Relaxed structures: Ni9Ga3C

Biaxial strain was applied to Ni9Ga3C in the (001) plane. Positive strain is tensile. Indices refer to the conventional cell of the ordered crystal (P4/mmm). The atoms and the rest of the lattice relaxed, so that the only stress is the imposed one.

Ni9Ga3C (P4/mmm), -1.5% biaxial strain in the (001) plane, relaxed in PBE (VASP):
{"group": "P4/mmm", "cell": {"a": 3.667, "c": 10.815}, "sites": [["C", "1c", 0.5, 0.5, 0], ["Ga", "1b", 0, 0, 0.5], ["Ga", "2g", 0, 0, 0.1851], ["Ni", "1d", 0.5, 0.5, 0.5], ["Ni", "2f", 0, 0.5, 0], ["Ni", "2h", 0.5, 0.5, 0.1737], ["Ni", "4i", 0, 0.5, 0.3389]]}

Ni9Ga3C (P4/mmm), -0.75% biaxial strain in the (001) plane, relaxed in PBE (VASP):
{"group": "P4/mmm", "cell": {"a": 3.695, "c": 10.71}, "sites": [["C", "1c", 0.5, 0.5, 0], ["Ga", "1b", 0, 0, 0.5], ["Ga", "2g", 0, 0, 0.185], ["Ni", "1d", 0.5, 0.5, 0.5], ["Ni", "2f", 0, 0.5, 0], ["Ni", "2h", 0.5, 0.5, 0.1745], ["Ni", "4i", 0, 0.5, 0.3392]]}

Ni9Ga3C (P4/mmm), +0.75% biaxial strain in the (001) plane, relaxed in PBE (VASP):
{"group": "P4/mmm", "cell": {"a": 3.75, "c": 10.495}, "sites": [["C", "1c", 0.5, 0.5, 0], ["Ga", "1b", 0, 0, 0.5], ["Ga", "2g", 0, 0, 0.1848], ["Ni", "1d", 0.5, 0.5, 0.5], ["Ni", "2f", 0, 0.5, 0], ["Ni", "2h", 0.5, 0.5, 0.1764], ["Ni", "4i", 0, 0.5, 0.34]]}

Ni9Ga3C (P4/mmm), +1.5% biaxial strain in the (001) plane, relaxed in PBE (VASP):
{"group": "P4/mmm", "cell": {"a": 3.778, "c": 10.392}, "sites": [["C", "1c", 0.5, 0.5, 0], ["Ga", "1b", 0, 0, 0.5], ["Ga", "2g", 0, 0, 0.1847], ["Ni", "1d", 0.5, 0.5, 0.5], ["Ni", "2f", 0, 0.5, 0], ["Ni", "2h", 0.5, 0.5, 0.1773], ["Ni", "4i", 0, 0.5, 0.3403]]}

Ni9Ga3C (P4/mmm), +1.5% biaxial strain in the (001) plane, other dimensions held, relaxed in PBE (VASP):
{"group": "P4/mmm", "cell": {"a": 3.778, "c": 10.605}, "sites": [["C", "1c", 0.5, 0.5, 0], ["Ga", "1b", 0, 0, 0.5], ["Ga", "2g", 0, 0, 0.1857], ["Ni", "1d", 0.5, 0.5, 0.5], ["Ni", "2f", 0, 0.5, 0], ["Ni", "2h", 0.5, 0.5, 0.1753], ["Ni", "4i", 0, 0.5, 0.3398]]}
